Relaxed structures: AuGaGeTe4

The Ge and Au atoms of AuGaGeTe4 were arranged in different patterns on the sites that they share. All patterns used one cell of 14 atoms with 4 of these sites, and the atoms and the lattice relaxed.

AuGaGeTe4 (C2), relaxed in PBE:
{"group": "C2", "cell": {"a": 8.658, "b": 11.894, "c": 6.121, "beta": 134.98}, "sites": [["Au", "2a", 0, 0.0001, 0], ["Ga", "2b", 0, 0.75, 0.5], ["Ge", "2a", 0, 0.4999, 0], ["Te", "4c", 0.2246, 0.3638, 0.4857], ["Te", "4c", 0.239, 0.1362, 0.9635]]}
